Relaxed structures: Sn9Si7

Biaxial strain was applied to Sn9Si7 in the (0001) plane. Positive strain is tensile. The atoms and the rest of the lattice relaxed, so that the only stress is the imposed one.

Sn9Si7 (P3m1), -1.5% biaxial strain in the (0001) plane, relaxed in r2SCAN (VASP):
{"group": "P3m1", "cell": {"a": 4.211, "c": 28.587}, "sites": [["Si", "1a", 0, 0, 0.0585], ["Si", "1a", 0, 0, 0.2043], ["Si", "1a", 0, 0, 0.2864], ["Si", "1a", 0, 0, 0.5495], ["Si", "1a", 0, 0, 0.6951], ["Si", "1b", "1/3", "2/3", 0.1816], ["Si", "1b", "1/3", "2/3", 0.5718], ["Sn", "1a", 0, 0, 0.459], ["Sn", "1a", 0, 0, 0.7851], ["Sn", "1a", 0, 0, 0.9684], ["Sn", "1b", "1/3", "2/3", 0.0897], ["Sn", "1b", "1/3", "2/3", 0.6638], ["Sn", "1c", "2/3", "1/3", 0.3172], ["Sn", "1c", "2/3", "1/3", 0.416], ["Sn", "1c", "2/3", "1/3", 0.828], ["Sn", "1c", "2/3", "1/3", 0.9256]]}

Sn9Si7 (P3m1), -1.5% biaxial strain in the (0001) plane, relaxed in PBEsol (VASP):
{"group": "P3m1", "cell": {"a": 4.187, "c": 28.56}, "sites": [["Si", "1a", 0, 0, 0.0591], ["Si", "1a", 0, 0, 0.2036], ["Si", "1a", 0, 0, 0.2858], ["Si", "1a", 0, 0, 0.5504], ["Si", "1a", 0, 0, 0.6946], ["Si", "1b", "1/3", "2/3", 0.1821], ["Si", "1b", "1/3", "2/3", 0.5716], ["Sn", "1a", 0, 0, 0.4599], ["Sn", "1a", 0, 0, 0.7845], ["Sn", "1a", 0, 0, 0.9693], ["Sn", "1b", "1/3", "2/3", 0.0904], ["Sn", "1b", "1/3", "2/3", 0.6633], ["Sn", "1c", "2/3", "1/3", 0.3165], ["Sn", "1c", "2/3", "1/3", 0.4151], ["Sn", "1c", "2/3", "1/3", 0.8282], ["Sn", "1c", "2/3", "1/3", 0.9256]]}

Sn9Si7 (P3m1), -0.75% biaxial strain in the (0001) plane, relaxed in r2SCAN (VASP):
{"group": "P3m1", "cell": {"a": 4.243, "c": 28.477}, "sites": [["Si", "1a", 0, 0, 0.0584], ["Si", "1a", 0, 0, 0.2043], ["Si", "1a", 0, 0, 0.2867], ["Si", "1a", 0, 0, 0.5495], ["Si", "1a", 0, 0, 0.6951], ["Si", "1b", "1/3", "2/3", 0.1816], ["Si", "1b", "1/3", "2/3", 0.5718], ["Sn", "1a", 0, 0, 0.4585], ["Sn", "1a", 0, 0, 0.7856], ["Sn", "1a", 0, 0, 0.9679], ["Sn", "1b", "1/3", "2/3", 0.0893], ["Sn", "1b", "1/3", "2/3", 0.6642], ["Sn", "1c", "2/3", "1/3", 0.3171], ["Sn", "1c", "2/3", "1/3", 0.4163], ["Sn", "1c", "2/3", "1/3", 0.8277], ["Sn", "1c", "2/3", "1/3", 0.9258]]}

Sn9Si7 (P3m1), -0.75% biaxial strain in the (0001) plane, relaxed in PBEsol (VASP):
{"group": "P3m1", "cell": {"a": 4.219, "c": 28.429}, "sites": [["Si", "1a", 0, 0, 0.0591], ["Si", "1a", 0, 0, 0.2036], ["Si", "1a", 0, 0, 0.2861], ["Si", "1a", 0, 0, 0.5504], ["Si", "1a", 0, 0, 0.6946], ["Si", "1b", "1/3", "2/3", 0.1822], ["Si", "1b", "1/3", "2/3", 0.5715], ["Sn", "1a", 0, 0, 0.4595], ["Sn", "1a", 0, 0, 0.785], ["Sn", "1a", 0, 0, 0.9687], ["Sn", "1b", "1/3", "2/3", 0.09], ["Sn", "1b", "1/3", "2/3", 0.6637], ["Sn", "1c", "2/3", "1/3", 0.3164], ["Sn", "1c", "2/3", "1/3", 0.4155], ["Sn", "1c", "2/3", "1/3", 0.8279], ["Sn", "1c", "2/3", "1/3", 0.9258]]}

Sn9Si7 (P3m1), +0.75% biaxial strain in the (0001) plane, relaxed in r2SCAN (VASP):
{"group": "P3m1", "cell": {"a": 4.307, "c": 28.295}, "sites": [["Si", "1a", 0, 0, 0.0583], ["Si", "1a", 0, 0, 0.2042], ["Si", "1a", 0, 0, 0.2873], ["Si", "1a", 0, 0, 0.5494], ["Si", "1a", 0, 0, 0.6952], ["Si", "1b", "1/3", "2/3", 0.1816], ["Si", "1b", "1/3", "2/3", 0.5718], ["Sn", "1a", 0, 0, 0.4577], ["Sn", "1a", 0, 0, 0.7864], ["Sn", "1a", 0, 0, 0.967], ["Sn", "1b", "1/3", "2/3", 0.0885], ["Sn", "1b", "1/3", "2/3", 0.665], ["Sn", "1c", "2/3", "1/3", 0.317], ["Sn", "1c", "2/3", "1/3", 0.417], ["Sn", "1c", "2/3", "1/3", 0.8272], ["Sn", "1c", "2/3", "1/3", 0.9263]]}

Sn9Si7 (P3m1), +0.75% biaxial strain in the (0001) plane, relaxed in PBEsol (VASP):
{"group": "P3m1", "cell": {"a": 4.283, "c": 28.201}, "sites": [["Si", "1a", 0, 0, 0.0592], ["Si", "1a", 0, 0, 0.2036], ["Si", "1a", 0, 0, 0.2868], ["Si", "1a", 0, 0, 0.5503], ["Si", "1a", 0, 0, 0.6944], ["Si", "1b", "1/3", "2/3", 0.1824], ["Si", "1b", "1/3", "2/3", 0.5712], ["Sn", "1a", 0, 0, 0.4586], ["Sn", "1a", 0, 0, 0.7857], ["Sn", "1a", 0, 0, 0.9679], ["Sn", "1b", "1/3", "2/3", 0.0894], ["Sn", "1b", "1/3", "2/3", 0.6643], ["Sn", "1c", "2/3", "1/3", 0.3163], ["Sn", "1c", "2/3", "1/3", 0.4163], ["Sn", "1c", "2/3", "1/3", 0.8274], ["Sn", "1c", "2/3", "1/3", 0.9262]]}

Sn9Si7 (P3m1), +1.5% biaxial strain in the (0001) plane, relaxed in r2SCAN (VASP):
{"group": "P3m1", "cell": {"a": 4.34, "c": 28.205}, "sites": [["Si", "1a", 0, 0, 0.0583], ["Si", "1a", 0, 0, 0.2042], ["Si", "1a", 0, 0, 0.2875], ["Si", "1a", 0, 0, 0.5494], ["Si", "1a", 0, 0, 0.6951], ["Si", "1b", "1/3", "2/3", 0.1817], ["Si", "1b", "1/3", "2/3", 0.5717], ["Sn", "1a", 0, 0, 0.4574], ["Sn", "1a", 0, 0, 0.7868], ["Sn", "1a", 0, 0, 0.9667], ["Sn", "1b", "1/3", "2/3", 0.0882], ["Sn", "1b", "1/3", "2/3", 0.6653], ["Sn", "1c", "2/3", "1/3", 0.3169], ["Sn", "1c", "2/3", "1/3", 0.4174], ["Sn", "1c", "2/3", "1/3", 0.827], ["Sn", "1c", "2/3", "1/3", 0.9265]]}

Sn9Si7 (P3m1), +1.5% biaxial strain in the (0001) plane, relaxed in PBEsol (VASP):
{"group": "P3m1", "cell": {"a": 4.315, "c": 28.095}, "sites": [["Si", "1a", 0, 0, 0.0593], ["Si", "1a", 0, 0, 0.2035], ["Si", "1a", 0, 0, 0.2871], ["Si", "1a", 0, 0, 0.5503], ["Si", "1a", 0, 0, 0.6943], ["Si", "1b", "1/3", "2/3", 0.1825], ["Si", "1b", "1/3", "2/3", 0.5711], ["Sn", "1a", 0, 0, 0.4582], ["Sn", "1a", 0, 0, 0.786], ["Sn", "1a", 0, 0, 0.9676], ["Sn", "1b", "1/3", "2/3", 0.089], ["Sn", "1b", "1/3", "2/3", 0.6646], ["Sn", "1c", "2/3", "1/3", 0.3162], ["Sn", "1c", "2/3", "1/3", 0.4167], ["Sn", "1c", "2/3", "1/3", 0.8271], ["Sn", "1c", "2/3", "1/3", 0.9265]]}

Sn9Si7 (P3m1), +1.5% biaxial strain in the (0001) plane, other dimensions held, relaxed in r2SCAN (VASP):
{"group": "P3m1", "cell": {"a": 4.34, "c": 28.386}, "sites": [["Si", "1a", 0, 0, 0.0582], ["Si", "1a", 0, 0, 0.2043], ["Si", "1a", 0, 0, 0.2873], ["Si", "1a", 0, 0, 0.5493], ["Si", "1a", 0, 0, 0.6953], ["Si", "1b", "1/3", "2/3", 0.1815], ["Si", "1b", "1/3", "2/3", 0.5719], ["Sn", "1a", 0, 0, 0.4575], ["Sn", "1a", 0, 0, 0.7867], ["Sn", "1a", 0, 0, 0.9667], ["Sn", "1b", "1/3", "2/3", 0.0883], ["Sn", "1b", "1/3", "2/3", 0.6652], ["Sn", "1c", "2/3", "1/3", 0.317], ["Sn", "1c", "2/3", "1/3", 0.4173], ["Sn", "1c", "2/3", "1/3", 0.8271], ["Sn", "1c", "2/3", "1/3", 0.9264]]}

Sn9Si7 (P3m1), +1.5% biaxial strain in the (0001) plane, other dimensions held, relaxed in PBEsol (VASP):
{"group": "P3m1", "cell": {"a": 4.315, "c": 28.313}, "sites": [["Si", "1a", 0, 0, 0.059], ["Si", "1a", 0, 0, 0.2037], ["Si", "1a", 0, 0, 0.2869], ["Si", "1a", 0, 0, 0.5501], ["Si", "1a", 0, 0, 0.6946], ["Si", "1b", "1/3", "2/3", 0.1822], ["Si", "1b", "1/3", "2/3", 0.5714], ["Sn", "1a", 0, 0, 0.4583], ["Sn", "1a", 0, 0, 0.786], ["Sn", "1a", 0, 0, 0.9676], ["Sn", "1b", "1/3", "2/3", 0.0891], ["Sn", "1b", "1/3", "2/3", 0.6646], ["Sn", "1c", "2/3", "1/3", 0.3164], ["Sn", "1c", "2/3", "1/3", 0.4166], ["Sn", "1c", "2/3", "1/3", 0.8272], ["Sn", "1c", "2/3", "1/3", 0.9264]]}
